HfTiCoSb (P-1)

HfTiCoSb was built from Zr2CoSb (P21/m) by replacing Zr by Ti, then making a 2 + 2 superlattice of Ti and Hf (010) planes (on the ordered crystal's own axes).

Method
The geometry is from r2SCAN (500 eV cutoff) under symmetry constraints. Values from the hybrid HSE06, PBEsol and the machine-learned potential PET-OMat-S follow a separate relaxation.

Computing times, on virtual CPUs of a shared AMD EPYC server
Method | k-points | One run
r2SCAN | 6×4×4 | 2 min on 2 CPUs
PBEsol | 6×4×4 | 83 s on 2 CPUs
r2SCAN+rVV10 | 6×4×4 | 83 s on 2 CPUs
HSE06 | 6×4×4 | 2.1 min on 8 CPUs
PET-OMat-S | n/a | under 1 s on 1 CPU
PBEsol+DMFT (w2dynamics) | 6×6×6 | not given
One run is the wall time to compute the 16-atom cell from scratch, at fixed geometry with those k-points, plus any analysis of its bands, orbitals and charges, which differs between methods. DMFT's k-points and times are for primitive cells, which can have fewer atoms, and one run covers its bands and all the iterations of its loop.

The properties listed below are for a state with no moment on Co. HSE06 tends to make a metal's bands too wide and its moments too large, so a GGA is often nearer to measurement. The density of states is a broadened average over interpolated bands, and can be 20% or more from the value at the Fermi level itself.

Structure
{"space_group": "P-1 (No. 2)", "abc_angstrom": [5.516, 7.38, 7.466], "angles": [89.88, 72.77, 89.88], "sites": [["Co", "2i", 0.1145, 0.3695, 0.2129], ["Co", "2i", 0.1024, 0.882, 0.2018], ["Hf", "2i", 0.1678, 0.3726, 0.5948], ["Ti", "2i", 0.8498, 0.1246, 0.3948], ["Hf", "2i", 0.762, 0.3741, 0.0578], ["Ti", "2i", 0.2214, 0.1226, 0.9543], ["Sb", "2i", 0.3843, 0.6362, 0.2885], ["Sb", "2i", 0.3936, 0.1137, 0.2889]]}

Stability
At 0 K, PET-OMat-S finds no imaginary vibration in a supercell of 32 atoms.

Properties
Property | r2SCAN | HSE06 | PBEsol | PET-OMat-S
Formation energy (eV/atom) | −0.424 | −0.357 | −0.467 | −0.430
Volume per atom (Å³) | 18.14 | 18.05 | 17.68 | 18.39
Bulk modulus (GPa) | n/a | n/a | n/a | 115
Density of states within 0.4 eV of E_F (states/eV per atom) | 0.66 | 0.43 | 0.77 | n/a

It has no band gap in r2SCAN, and the states at the Fermi level are mainly Ti d, Hf d and Co d. It has none in HSE06 either. Dynamical mean-field theory (PBEsol+DMFT in w2dynamics; U = 7.3 eV and J = 0.88 eV on Co d; U = 3.7 eV and J = 0.57 eV on Ti d; a static U of 2 eV on Sb p) describes the paramagnet at 600 K. Such results depend on U and J, and some true Mott insulators stay metals. The paramagnet is a Fermi liquid. It has a mass enhancement of 1.2 and no large unscreened d moment.